Computed properties of SrEuSi2Ge2 (Imm2)

This crystal was built from SrEuGe4 (I-4m2; itself made from SrEuSi4 by substitution) by replacing 50% of the Ge by Si in an ordered pattern.

Method
The geometry is from PBEsol (VASP, 500 eV cutoff) under symmetry constraints. Single-point runs followed with r2SCAN (VASP). Values from the machine-learned potential PET-OMat-S follow a separate relaxation.

Computing times, on virtual CPUs of a shared Intel Xeon server
Method | k-points | One run
PBEsol (VASP) | 8×8×8 | 3.1 min on 12 CPUs
r2SCAN (VASP) | 8×8×8 | 17 min on 6 CPUs
PET-OMat-S | n/a | under 1 s on 1 CPU
One run is the wall time to compute the 6-atom cell from scratch, at fixed geometry with those k-points, plus any analysis of its bands, orbitals and charges, which differs between methods.

PBEsol: Without U the 4f levels lie too near the Fermi level. r2SCAN: Without U the 4f levels lie too near the Fermi level. The spins were started parallel, and another order may lie lower.

Structure
The crystal is orthorhombic (Imm2). Its primitive cell in JSON:
{"lattice_angstrom": [[0.0, -4.4023, 0.0], [-4.3592, 0.0, 0.0], [2.1796, -2.2011, -6.9431]], "species": ["Si", "Si", "Ge", "Ge", "Sr", "Eu"], "fractional": [[0.6671, 0.8329, 0.6659], [0.4129, 0.5871, 0.1742], [0.5853, 0.4147, 0.8293], [0.8344, 0.6656, 0.3312], [0.0004, 0.9996, 0.9991], [0.2499, 0.2501, 0.5002]]}

Properties
Property | PBEsol | PET-OMat-S | r2SCAN
Formation energy (eV/atom) | −0.527 | −0.446 | n/a
Spin moment per atom (μB) | 1.13 | n/a | 1.14
Volume per atom (Å³) | 22.21 | 23.45 | n/a
Bulk modulus (GPa) | n/a | 51 | n/a

It has no band gap in PBEsol, and the states at the Fermi level are mainly Eu f.

Stability
At 0 K, PET-OMat-S finds no imaginary vibration in a supercell of 24 atoms. Its PBEsol energy of mixing from SrEuGe4 and SrEuSi4 in the I-4m2 structure is +16 meV/atom.